Relaxed structures: Ta4AuC3

The amount of In in Ta4AuC3 was varied, by putting it in place of one Au atom in cells of 48 and 32 atoms. In each cell the atoms and the lattice relaxed.

Ta4AuC3 (P63/mmc), relaxed in HSE12s:
{"group": "P6_3/mmc", "cell": {"a": 3.12, "c": 24.347}, "sites": [["Au", "2c", "1/3", "2/3", 0.25], ["C", "2a", 0, 0, 0], ["C", "4f", "1/3", "2/3", 0.6071], ["Ta", "4e", 0, 0, 0.1553], ["Ta", "4f", "1/3", "2/3", 0.0544]]}

In substituting for Au in Ta4AuC3 (P63/mmc), 16.7% In, relaxed in r2SCAN:
{"group": "P-62m", "cell": {"a": 5.431, "c": 24.436}, "sites": [["Au", "2c", "1/3", "2/3", 0], ["Au", "3g", 0, 0.3333, 0.5], ["C", "2e", 0, 0, 0.3585], ["C", "4h", "1/3", "2/3", 0.3584], ["C", "6i", 0, 0.3314, 0.1441], ["C", "6i", 0, 0.6664, 0.2515], ["In", "1a", 0, 0, 0], ["Ta", "2e", 0, 0, 0.1968], ["Ta", "4h", "1/3", "2/3", 0.197], ["Ta", "6i", 0, 0.3332, 0.3059], ["Ta", "6i", 0, 0.6632, 0.0964], ["Ta", "6i", 0, 0.6665, 0.4067]]}

In substituting for Au in Ta4AuC3 (P63/mmc), 16.7% In, relaxed in PBEsol:
{"group": "P-62m", "cell": {"a": 5.4, "c": 24.325}, "sites": [["Au", "2c", "1/3", "2/3", 0], ["Au", "3g", 0, 0.3334, 0.5], ["C", "2e", 0, 0, 0.3585], ["C", "4h", "1/3", "2/3", 0.3584], ["C", "6i", 0, 0.3315, 0.144], ["C", "6i", 0, 0.6664, 0.2513], ["In", "1a", 0, 0, 0], ["Ta", "2e", 0, 0, 0.1967], ["Ta", "4h", "1/3", "2/3", 0.1969], ["Ta", "6i", 0, 0.3332, 0.3057], ["Ta", "6i", 0, 0.6633, 0.0961], ["Ta", "6i", 0, 0.6666, 0.4067]]}

In substituting for Au in Ta4AuC3 (P63/mmc), 16.7% In, relaxed in HSE06:
{"group": "P-62m", "cell": {"a": 5.411, "c": 24.487}, "sites": [["Au", "2c", "1/3", "2/3", 0], ["Au", "3g", 0, "1/3", 0.5], ["C", "2e", 0, 0, 0.3579], ["C", "4h", "1/3", "2/3", 0.3578], ["C", "6i", 0, 0.3317, 0.1445], ["C", "6i", 0, 0.6664, 0.2514], ["In", "1a", 0, 0, 0], ["Ta", "2e", 0, 0, 0.197], ["Ta", "4h", "1/3", "2/3", 0.1971], ["Ta", "6i", 0, 0.3333, 0.3055], ["Ta", "6i", 0, 0.6638, 0.0969], ["Ta", "6i", 0, 0.6665, 0.4059]]}

In substituting for Au in Ta4AuC3 (P63/mmc), 16.7% In, relaxed in HSE12s:
{"group": "P-62m", "cell": {"a": 5.405, "c": 24.474}, "sites": [["Au", "2c", "1/3", "2/3", 0], ["Au", "3g", 0, 0.3333, 0.5], ["C", "2e", 0, 0, 0.3578], ["C", "4h", "1/3", "2/3", 0.3577], ["C", "6i", 0, 0.3317, 0.1446], ["C", "6i", 0, 0.6664, 0.2514], ["In", "1a", 0, 0, 0], ["Ta", "2e", 0, 0, 0.1971], ["Ta", "4h", "1/3", "2/3", 0.1972], ["Ta", "6i", 0, 0.3333, 0.3054], ["Ta", "6i", 0, 0.664, 0.0971], ["Ta", "6i", 0, 0.6665, 0.4057]]}

In substituting for Au in Ta4AuC3 (P63/mmc), 25% In, relaxed in r2SCAN:
{"group": "P-6m2", "cell": {"a": 3.141, "c": 48.776}, "sites": [["Au", "1b", 0, 0, 0.5], ["Au", "2h", "1/3", "2/3", 0.2516], ["C", "2g", 0, 0, 0.1811], ["C", "2g", 0, 0, 0.3223], ["C", "2h", "1/3", "2/3", 0.0742], ["C", "2h", "1/3", "2/3", 0.4294], ["C", "2i", "2/3", "1/3", 0.1273], ["C", "2i", "2/3", "1/3", 0.3758], ["In", "1a", 0, 0, 0], ["Ta", "2g", 0, 0, 0.1004], ["Ta", "2g", 0, 0, 0.403], ["Ta", "2h", "1/3", "2/3", 0.1549], ["Ta", "2h", "1/3", "2/3", 0.3486], ["Ta", "2i", "2/3", "1/3", 0.0498], ["Ta", "2i", "2/3", "1/3", 0.205], ["Ta", "2i", "2/3", "1/3", 0.2982], ["Ta", "2i", "2/3", "1/3", 0.4535]]}

In substituting for Au in Ta4AuC3 (P63/mmc), 25% In, relaxed in PBEsol:
{"group": "P-6m2", "cell": {"a": 3.123, "c": 48.539}, "sites": [["Au", "1b", 0, 0, 0.5], ["Au", "2h", "1/3", "2/3", 0.2516], ["C", "2g", 0, 0, 0.1811], ["C", "2g", 0, 0, 0.3222], ["C", "2h", "1/3", "2/3", 0.074], ["C", "2h", "1/3", "2/3", 0.4294], ["C", "2i", "2/3", "1/3", 0.1273], ["C", "2i", "2/3", "1/3", 0.3758], ["In", "1a", 0, 0, 0], ["Ta", "2g", 0, 0, 0.1003], ["Ta", "2g", 0, 0, 0.403], ["Ta", "2h", "1/3", "2/3", 0.1548], ["Ta", "2h", "1/3", "2/3", 0.3486], ["Ta", "2i", "2/3", "1/3", 0.0497], ["Ta", "2i", "2/3", "1/3", 0.205], ["Ta", "2i", "2/3", "1/3", 0.2981], ["Ta", "2i", "2/3", "1/3", 0.4535]]}

In substituting for Au in Ta4AuC3 (P63/mmc), 25% In, relaxed in HSE06:
{"group": "P-6m2", "cell": {"a": 3.128, "c": 48.925}, "sites": [["Au", "1b", 0, 0, 0.5], ["Au", "2h", "1/3", "2/3", 0.2513], ["C", "2g", 0, 0, 0.1805], ["C", "2g", 0, 0, 0.3224], ["C", "2h", "1/3", "2/3", 0.0741], ["C", "2h", "1/3", "2/3", 0.429], ["C", "2i", "2/3", "1/3", 0.127], ["C", "2i", "2/3", "1/3", 0.3757], ["In", "1a", 0, 0, 0], ["Ta", "2g", 0, 0, 0.1001], ["Ta", "2g", 0, 0, 0.4028], ["Ta", "2h", "1/3", "2/3", 0.1544], ["Ta", "2h", "1/3", "2/3", 0.3485], ["Ta", "2i", "2/3", "1/3", 0.0498], ["Ta", "2i", "2/3", "1/3", 0.2043], ["Ta", "2i", "2/3", "1/3", 0.2983], ["Ta", "2i", "2/3", "1/3", 0.453]]}

In substituting for Au in Ta4AuC3 (P63/mmc), 25% In, relaxed in HSE12s:
{"group": "P-6m2", "cell": {"a": 3.124, "c": 48.916}, "sites": [["Au", "1b", 0, 0, 0.5], ["Au", "2h", "1/3", "2/3", 0.2513], ["C", "2g", 0, 0, 0.1804], ["C", "2g", 0, 0, 0.3224], ["C", "2h", "1/3", "2/3", 0.0742], ["C", "2h", "1/3", "2/3", 0.4289], ["C", "2i", "2/3", "1/3", 0.127], ["C", "2i", "2/3", "1/3", 0.3757], ["In", "1a", 0, 0, 0], ["Ta", "2g", 0, 0, 0.1001], ["Ta", "2g", 0, 0, 0.4028], ["Ta", "2h", "1/3", "2/3", 0.1543], ["Ta", "2h", "1/3", "2/3", 0.3486], ["Ta", "2i", "2/3", "1/3", 0.0499], ["Ta", "2i", "2/3", "1/3", 0.2042], ["Ta", "2i", "2/3", "1/3", 0.2984], ["Ta", "2i", "2/3", "1/3", 0.4529]]}
